Relaxed structures: ZrGeSi

Films of ZrGeSi with (001) faces were cut to different thicknesses. Each has the bulk's composition, and bare surfaces. Indices refer to the conventional cell of the ordered crystal (C2/c). The in-plane lattice was held at the bulk's, and all atoms relaxed.

The (001) surface of ZrGeSi (C2/c), 4.5 Å film, relaxed in PBEsol (GPAW):
6
Lattice="5.0709 -0.0002 0 -2.4704 4.4285 0 0 0 15.2575" pbc="T T F"
Ge 2.729 0.821 6.448
Zr 0.034 2.216 6.646
Si 2.412 3.595 6.553
Zr -1.204 4.426 8.611
Si 1.489 3.047 8.704
Ge 3.642 1.393 8.81

The (001) surface of ZrGeSi (C2/c), 6.8 Å film, relaxed in PBEsol (GPAW):
9
Lattice="5.0709 -0.0002 0 -2.4704 4.4285 0 0 0 17.5149" pbc="T T F"
Ge 2.683 0.748 6.418
Zr 0.028 2.221 6.517
Si 2.405 3.625 6.636
Ge 3.794 1.494 8.757
Si 1.343 2.934 8.757
Zr -1.188 4.42 8.757
Si 1.256 1.669 10.879
Zr 3.795 0 10.998
Ge -1.167 2.828 11.097

The (001) surface of ZrGeSi (C2/c), 11.3 Å film, relaxed in PBEsol (GPAW):
15
Lattice="5.0709 -0.0002 0 -2.4704 4.4285 0 0 0 22.0298" pbc="T T F"
Ge 2.694 0.746 6.403
Zr 0.046 2.213 6.527
Si 2.39 3.594 6.678
Zr 1.283 0.005 8.718
Ge 3.775 1.476 8.732
Si 1.346 2.907 8.8
Zr 3.784 0.011 11.015
Si 1.202 1.527 11.015
Ge -1.197 2.936 11.015
Si 0.067 0.73 13.23
Zr 2.571 2.198 13.311
Ge 0.03 3.733 13.298
Si 2.576 3.911 15.352
Zr 0.04 2.203 15.503
Ge 2.611 0.605 15.627
